Relaxed structures: WMoS3Te

Biaxial strain was applied to WMoS3Te in the (0001) plane. Positive strain is tensile. Indices refer to the conventional cell of the ordered crystal (P3m1). The atoms and the rest of the lattice relaxed, so that the only stress is the imposed one.

WMoS3Te (P3m1), -3% biaxial strain in the (0001) plane, relaxed in PBE+D3(BJ) (VASP):
{"group": "P3m1", "cell": {"a": 3.133, "c": 12.656}, "sites": [["Mo", "1a", 0, 0, 0.2686], ["S", "1a", 0, 0, 0.6183], ["S", "1a", 0, 0, 0.8685], ["S", "1c", "2/3", "1/3", 0.3904], ["Te", "1c", "2/3", "1/3", 0.1106], ["W", "1c", "2/3", "1/3", 0.7435]]}

WMoS3Te (P3m1), -1.5% biaxial strain in the (0001) plane, relaxed in PBE+D3(BJ) (VASP):
{"group": "P3m1", "cell": {"a": 3.182, "c": 12.586}, "sites": [["Mo", "1a", 0, 0, 0.2686], ["S", "1a", 0, 0, 0.619], ["S", "1a", 0, 0, 0.8678], ["S", "1c", "2/3", "1/3", 0.3896], ["Te", "1c", "2/3", "1/3", 0.1116], ["W", "1c", "2/3", "1/3", 0.7435]]}

WMoS3Te (P3m1), +1.5% biaxial strain in the (0001) plane, relaxed in PBE+D3(BJ) (VASP):
{"group": "P3m1", "cell": {"a": 3.279, "c": 12.454}, "sites": [["Mo", "1a", 0, 0, 0.2686], ["S", "1a", 0, 0, 0.6202], ["S", "1a", 0, 0, 0.8664], ["S", "1c", "2/3", "1/3", 0.3881], ["Te", "1c", "2/3", "1/3", 0.1134], ["W", "1c", "2/3", "1/3", 0.7434]]}

WMoS3Te (P3m1), +3% biaxial strain in the (0001) plane, relaxed in PBE+D3(BJ) (VASP):
{"group": "P3m1", "cell": {"a": 3.327, "c": 12.388}, "sites": [["Mo", "1a", 0, 0, 0.2685], ["S", "1a", 0, 0, 0.6207], ["S", "1a", 0, 0, 0.8658], ["S", "1c", "2/3", "1/3", 0.3874], ["Te", "1c", "2/3", "1/3", 0.1142], ["W", "1c", "2/3", "1/3", 0.7434]]}

WMoS3Te (P3m1), +3% biaxial strain in the (0001) plane, other dimensions held, relaxed in PBE+D3(BJ) (VASP):
{"group": "P3m1", "cell": {"a": 3.327, "c": 12.518}, "sites": [["Mo", "1a", 0, 0, 0.2684], ["S", "1a", 0, 0, 0.622], ["S", "1a", 0, 0, 0.8647], ["S", "1c", "2/3", "1/3", 0.3861], ["Te", "1c", "2/3", "1/3", 0.1154], ["W", "1c", "2/3", "1/3", 0.7435]]}
